Crystal record: YPtNi (Imma)

The starting structure is a calculated one from the Alexandria database (agm003600801).

We optimised the atoms and lattice with plane-wave r2SCAN, keeping the symmetry. For comparison we relaxed it with the hybrid HSE06.

Computing times, on virtual CPUs of a shared AMD EPYC server
Method | k-points | One run
r2SCAN | 10×10×10 | 88 s on 1 CPU
r2SCAN+rVV10 | 10×10×10 | 40 s on 1 CPU
HSE06 | 8×8×8 | 36 s on 8 CPUs
HSE12s+SOC | 8×8×8 | 3.4 min on 16 CPUs
PBEsol+DMFT (w2dynamics) | 8×8×8 | not given
One run is the wall time to compute the 6-atom cell from scratch, at fixed geometry with those k-points, plus any analysis of its bands, orbitals and charges, which differs between methods. DMFT's k-points and times are for primitive cells, which can have fewer atoms, and one run covers its bands and all the iterations of its loop.

The properties listed below are for a state with no moment on Ni. The plasma energy is the unscreened one, from the bands' slopes on the Fermi surface, which was sampled on a fine grid of its own, and not on the k-mesh. It is not the plasmon's energy, which is shifted by transitions between bands. Among metals that have been measured, Drude fits to optical data mostly come within 10% of such values for simple and noble metals. They are up to about 40% lower for transition metals and their compounds, and lower still for strongly correlated ones. The mean over directions is a root mean square. Spin-orbit coupling can matter with Pt: in tests on metals with 5d elements, it lowered the plasma energy by 5% typically and 17% at most. The product ρλ of resistivity and mean free path follows from the Fermi surface alone, which was sampled on a fine grid of its own, and not on the k-mesh. It assumes one mean free path λ for all electrons, and gives neither ρ nor λ by itself. The smaller it is, the less resistivity a thin film's or wire's surfaces add. As a guide to real films it is rough: among metals that have been measured, fits to resistivity against thickness match it for some, and are larger for most, at times tenfold. The mean over directions is a harmonic one. Spin-orbit coupling can matter with Pt: in tests on W and Pt, it raised ρλ by 10 to 25%. HSE06 tends to make a metal's bands too wide and its moments too large, so a GGA is often nearer to measurement.

The crystal is orthorhombic (Imma). Its primitive cell in POSCAR format:
YPtNi
1.0
-2.5514 2.7163 3.6468
2.5514 -2.7163 3.6468
2.5514 2.7163 -3.6468
Ni Y Pt
2 2 2
Direct
0 0.5 0
0 0 0.5
0.3697 0.6197 0.75
0.6303 0.3803 0.25
0.5 0 0.5
0 0 0

At 0 K, PBEsol in a DFT program finds no imaginary vibration in a supercell of 48 atoms.

Formation energy (eV/atom): r2SCAN gives −0.870, HSE06 gives −0.884
Volume per atom (Å³): r2SCAN gives 16.85, HSE06 gives 16.84
Drude plasma energy (mean over directions), in eV: r2SCAN gives 3.23
Resistivity times mean free path, ρλ (mean over directions), in 10⁻¹⁶ Ω m²: r2SCAN gives 19.8

It has no band gap in r2SCAN. It has none in HSE06 or HSE12s+SOC either. Dynamical mean-field theory (PBEsol+DMFT in w2dynamics; U = 8.5 eV and J = 0.93 eV on Ni d) describes the paramagnet at 600 K. Such results depend on U and J. The paramagnet is a Fermi liquid. It has a mass enhancement of 1.2 and no large unscreened d moment.